Cs4Hg4Tl4BiSb3 (R3m)

Cs4Hg4Tl4BiSb3 was built from CsLiTlBi (R3m) by replacing Li by Na, then replacing 75% of the Bi by Sb in an ordered pattern, then replacing Na by Hg.

How was it computed?
Structure relaxed by PBEsol in the program GPAW. Relaxed separately: the machine-learned potential PET-OMat-S.

Computing times, on virtual CPUs of a shared Intel Xeon server
Method | k-points | One run
PBEsol (GPAW) | 4×4×4 | 3.5 min on 8 CPUs
HSE06 (VASP) | 2×2×2 | not given
PET-OMat-S | n/a | under 1 s on 1 CPU
One run is the wall time to compute the 16-atom cell from scratch, at fixed geometry with those k-points, plus any analysis of its bands, orbitals and charges, which differs between methods.

The density of states is a broadened average over interpolated bands, and can be 20% or more from the value at the Fermi level itself. A review of the runs doubts the volume per atom, formation energy and density of states from PBEsol (GPAW), as the cell's symmetry or starting geometry may have kept it from a lower structure.

Where are the atoms?
{"space_group": "R3m (No. 160, hexagonal axes)", "abc_angstrom": [10.402, 10.402, 19.538], "angles": [90, 90, 120], "sites": [["Hg", "3a", 0, 0, 0.807], ["Hg", "9b", 0.1648, 0.3295, 0.1325], ["Cs", "9b", 0.1691, 0.3382, 0.33], ["Cs", "3a", 0, 0, 0.9997], ["Tl", "9b", 0.5051, 0.0102, 0.2094], ["Tl", "3a", 0, 0, 0.212], ["Sb", "9b", 0.3273, 0.1636, 0.1355], ["Bi", "3a", 0, 0, 0.4768]]}

What does the calculation predict?
Property | Method and value
Formation energy (eV/atom) | PBEsol gives −0.163, PET-OMat-S gives −0.205
Volume per atom (Å³) | PBEsol gives 38.14, PET-OMat-S gives 42.65
Density of states within 0.4 eV of E_F (states/eV per atom) | PBEsol gives 0.52

It has no band gap in PBEsol. r2SCAN in the program VASP has no result, as it relaxes the crystal to another structure.

What is known of its stability?
At 0 K, PET-OMat-S finds almost no stiffness against one strain.